Relaxed structures: BaCu2SiSe2Te2

In BaCu2SiSe2Te2, every Ba atom was replaced by Ca, Sr or Pb. Each began in the structure of BaCu2SiSe2Te2, and the atoms and the lattice relaxed within its symmetry.

BaCu2SiSe2Te2 (C2), relaxed in vdW-DF3-opt2 (Quantum ESPRESSO):
{"group": "C2", "cell": {"a": 9.426, "b": 8.799, "c": 6.418, "beta": 126.39}, "sites": [["Ba", "2b", 0, 0.7084, 0.5], ["Cu", "2a", 0, 0.1959, 0], ["Cu", "2a", 0, 0.9151, 0], ["Se", "4c", 0.1665, 0.0413, 0.4313], ["Si", "2b", 0, 0.196, 0.5], ["Te", "4c", 0.1842, 0.3652, 0.8985]]}

BaCu2SiSe2Te2 (C2), relaxed in optB86b-vdW+U (VASP):
{"group": "C2", "cell": {"a": 9.515, "b": 8.724, "c": 6.486, "beta": 126.91}, "sites": [["Ba", "2b", 0, 0.7072, 0.5], ["Cu", "2a", 0, 0.2009, 0], ["Cu", "2a", 0, 0.9167, 0], ["Se", "4c", 0.1664, 0.0408, 0.4324], ["Si", "2b", 0, 0.1945, 0.5], ["Te", "4c", 0.1851, 0.3638, 0.8972]]}

BaCu2SiSe2Te2 (C2), relaxed in r2SCAN+rVV10 (our DFT code):
{"group": "C2", "cell": {"a": 9.416, "b": 8.808, "c": 6.451, "beta": 126.5}, "sites": [["Ba", "2b", 0, 0.7069, 0.5], ["Cu", "2a", 0, 0.1997, 0], ["Cu", "2a", 0, 0.9202, 0], ["Se", "4c", 0.1626, 0.0434, 0.4261], ["Si", "2b", 0, 0.1948, 0.5], ["Te", "4c", 0.1855, 0.36, 0.8952]]}

CaCu2SiSe2Te2 (C2), relaxed in PBEsol (our DFT code) (doubtful: it relaxed to a cell whose proportions differ from the given one's by over 8%):
{"group": "C2", "cell": {"a": 9.043, "b": 8.641, "c": 6.149, "beta": 127.85}, "sites": [["Ca", "2b", 0, 0.7047, 0.5], ["Cu", "2a", 0, 0.1886, 0], ["Cu", "2a", 0, 0.9049, 0], ["Se", "4c", 0.1838, 0.0437, 0.4504], ["Si", "2b", 0, 0.1996, 0.5], ["Te", "4c", 0.1889, 0.3716, 0.92]]}

CaCu2SiSe2Te2 (C2), relaxed in r2SCAN (our DFT code):
{"group": "C2", "cell": {"a": 9.174, "b": 9.199, "c": 6.253, "beta": 129.56}, "sites": [["Ca", "2b", 0, 0.6821, 0.5], ["Cu", "2a", 0, 0.1924, 0], ["Cu", "2a", 0, 0.9236, 0], ["Se", "4c", 0.1823, 0.0555, 0.4532], ["Si", "2b", 0, 0.1992, 0.5], ["Te", "4c", 0.1962, 0.36, 0.9236]]}

SrCu2SiSe2Te2 (C2), relaxed in PBEsol (our DFT code):
{"group": "C2", "cell": {"a": 9.177, "b": 8.652, "c": 6.25, "beta": 126.94}, "sites": [["Cu", "2a", 0, 0.1931, 0], ["Cu", "2a", 0, 0.91, 0], ["Se", "4c", 0.1744, 0.041, 0.4388], ["Si", "2b", 0, 0.1974, 0.5], ["Sr", "2b", 0, 0.7086, 0.5], ["Te", "4c", 0.1863, 0.3687, 0.908]]}

SrCu2SiSe2Te2 (C2), relaxed in r2SCAN (our DFT code):
{"group": "C2", "cell": {"a": 9.321, "b": 8.787, "c": 6.421, "beta": 127.53}, "sites": [["Cu", "2a", 0, 0.1966, 0], ["Cu", "2a", 0, 0.9165, 0], ["Se", "4c", 0.1702, 0.0448, 0.4359], ["Si", "2b", 0, 0.1953, 0.5], ["Sr", "2b", 0, 0.7059, 0.5], ["Te", "4c", 0.1871, 0.3622, 0.9024]]}

SrCu2SiSe2Te2 (C2), relaxed in vdW-DF3-opt2 (Quantum ESPRESSO):
{"group": "C2", "cell": {"a": 9.286, "b": 8.599, "c": 6.342, "beta": 127.31}, "sites": [["Cu", "2a", 0, 0.1914, 0], ["Cu", "2a", 0, 0.9049, 0], ["Se", "4c", 0.1763, 0.0405, 0.4442], ["Si", "2b", 0, 0.198, 0.5], ["Sr", "2b", 0, 0.7097, 0.5], ["Te", "4c", 0.185, 0.3717, 0.9083]]}

SrCu2SiSe2Te2 (C2), relaxed in r2SCAN+rVV10 (our DFT code):
{"group": "C2", "cell": {"a": 9.288, "b": 8.639, "c": 6.376, "beta": 127.52}, "sites": [["Cu", "2a", 0, 0.1962, 0], ["Cu", "2a", 0, 0.9125, 0], ["Se", "4c", 0.1724, 0.0426, 0.4393], ["Si", "2b", 0, 0.196, 0.5], ["Sr", "2b", 0, 0.7073, 0.5], ["Te", "4c", 0.1864, 0.3656, 0.9045]]}

PbCu2SiSe2Te2 (C2), relaxed in PBEsol (our DFT code) (doubtful: two programs disagree under PBEsol):
{"group": "C2", "cell": {"a": 9.231, "b": 8.604, "c": 6.199, "beta": 127.63}, "sites": [["Cu", "2a", 0, 0.1953, 0], ["Cu", "2a", 0, 0.9104, 0], ["Pb", "2b", 0, 0.6925, 0.5], ["Se", "4c", 0.1758, 0.0426, 0.4444], ["Si", "2b", 0, 0.2007, 0.5], ["Te", "4c", 0.1899, 0.3722, 0.9166]]}

PbCu2SiSe2Te2 (C2), relaxed in r2SCAN (our DFT code) (doubtful: two programs disagree under PBEsol):
{"group": "C2", "cell": {"a": 9.413, "b": 8.878, "c": 6.352, "beta": 128.54}, "sites": [["Cu", "2a", 0, 0.2035, 0], ["Cu", "2a", 0, 0.9258, 0], ["Pb", "2b", 0, 0.6678, 0.5], ["Se", "4c", 0.1703, 0.0501, 0.4413], ["Si", "2b", 0, 0.2006, 0.5], ["Te", "4c", 0.1934, 0.3653, 0.9132]]}

PbCu2SiSe2Te2 (C2), relaxed in vdW-DF3-opt2 (Quantum ESPRESSO):
{"group": "C2", "cell": {"a": 9.329, "b": 8.609, "c": 6.287, "beta": 127.87}, "sites": [["Cu", "2a", 0, 0.1927, 0], ["Cu", "2a", 0, 0.9063, 0], ["Pb", "2b", 0, 0.6951, 0.5], ["Se", "4c", 0.1772, 0.0426, 0.4484], ["Si", "2b", 0, 0.2009, 0.5], ["Te", "4c", 0.1882, 0.3741, 0.9159]]}

PbCu2SiSe2Te2 (C2), relaxed in optB86b-vdW+U (VASP):
{"group": "C2", "cell": {"a": 9.413, "b": 8.531, "c": 6.367, "beta": 128.52}, "sites": [["Cu", "2a", 0, 0.1976, 0], ["Cu", "2a", 0, 0.9079, 0], ["Pb", "2b", 0, 0.6922, 0.5], ["Se", "4c", 0.1772, 0.0423, 0.4494], ["Si", "2b", 0, 0.1994, 0.5], ["Te", "4c", 0.189, 0.3733, 0.9141]]}

PbCu2SiSe2Te2 (C2), relaxed in r2SCAN+rVV10 (our DFT code):
{"group": "C2", "cell": {"a": 9.34, "b": 8.661, "c": 6.314, "beta": 128.33}, "sites": [["Cu", "2a", 0, 0.1998, 0], ["Cu", "2a", 0, 0.9162, 0], ["Pb", "2b", 0, 0.6836, 0.5], ["Se", "4c", 0.1737, 0.0458, 0.4446], ["Si", "2b", 0, 0.1997, 0.5], ["Te", "4c", 0.1908, 0.3687, 0.9134]]}

SrCu2SiSe2Te2 (C2), held on the lattice of BaCu2SiSe2Te2, relaxed in HSE06 (our DFT code):
{"group": "C2", "cell": {"a": 9.528, "b": 8.929, "c": 6.536, "beta": 126.79}, "sites": [["Cu", "2a", 0, 0.2028, 0], ["Cu", "2a", 0, 0.9191, 0], ["Se", "4c", 0.1626, 0.0484, 0.4252], ["Si", "2b", 0, 0.1945, 0.5], ["Sr", "2b", 0, 0.7008, 0.5], ["Te", "4c", 0.1874, 0.3572, 0.8928]]}

SrCu2SiSe2Te2 (C2), held on the lattice of BaCu2SiSe2Te2, relaxed in PBEsol (our DFT code):
{"group": "C2", "cell": {"a": 9.29, "b": 8.814, "c": 6.339, "beta": 125.96}, "sites": [["Cu", "2a", 0, 0.1944, 0], ["Cu", "2a", 0, 0.9149, 0], ["Se", "4c", 0.1678, 0.0442, 0.4266], ["Si", "2b", 0, 0.1971, 0.5], ["Sr", "2b", 0, 0.7078, 0.5], ["Te", "4c", 0.1874, 0.363, 0.9027]]}

SrCu2SiSe2Te2 (C2), held on the lattice of BaCu2SiSe2Te2, relaxed in r2SCAN (our DFT code):
{"group": "C2", "cell": {"a": 9.453, "b": 8.925, "c": 6.504, "beta": 126.43}, "sites": [["Cu", "2a", 0, 0.1987, 0], ["Cu", "2a", 0, 0.9216, 0], ["Se", "4c", 0.1634, 0.0473, 0.4243], ["Si", "2b", 0, 0.1953, 0.5], ["Sr", "2b", 0, 0.7037, 0.5], ["Te", "4c", 0.188, 0.3573, 0.8974]]}

SrCu2SiSe2Te2 (C2), held on the lattice of BaCu2SiSe2Te2, relaxed in vdW-DF3-opt2 (Quantum ESPRESSO):
{"group": "C2", "cell": {"a": 9.425, "b": 8.802, "c": 6.419, "beta": 126.4}, "sites": [["Cu", "2a", 0, 0.1937, 0], ["Cu", "2a", 0, 0.9124, 0], ["Se", "4c", 0.1697, 0.0431, 0.4334], ["Si", "2b", 0, 0.1971, 0.5], ["Sr", "2b", 0, 0.7076, 0.5], ["Te", "4c", 0.1862, 0.3657, 0.9034]]}

SrCu2SiSe2Te2 (C2), held on the lattice of BaCu2SiSe2Te2, relaxed in r2SCAN+rVV10 (our DFT code):
{"group": "C2", "cell": {"a": 9.416, "b": 8.809, "c": 6.453, "beta": 126.51}, "sites": [["Cu", "2a", 0, 0.1982, 0], ["Cu", "2a", 0, 0.9184, 0], ["Se", "4c", 0.1659, 0.0451, 0.4284], ["Si", "2b", 0, 0.1957, 0.5], ["Sr", "2b", 0, 0.7054, 0.5], ["Te", "4c", 0.1874, 0.3603, 0.8998]]}
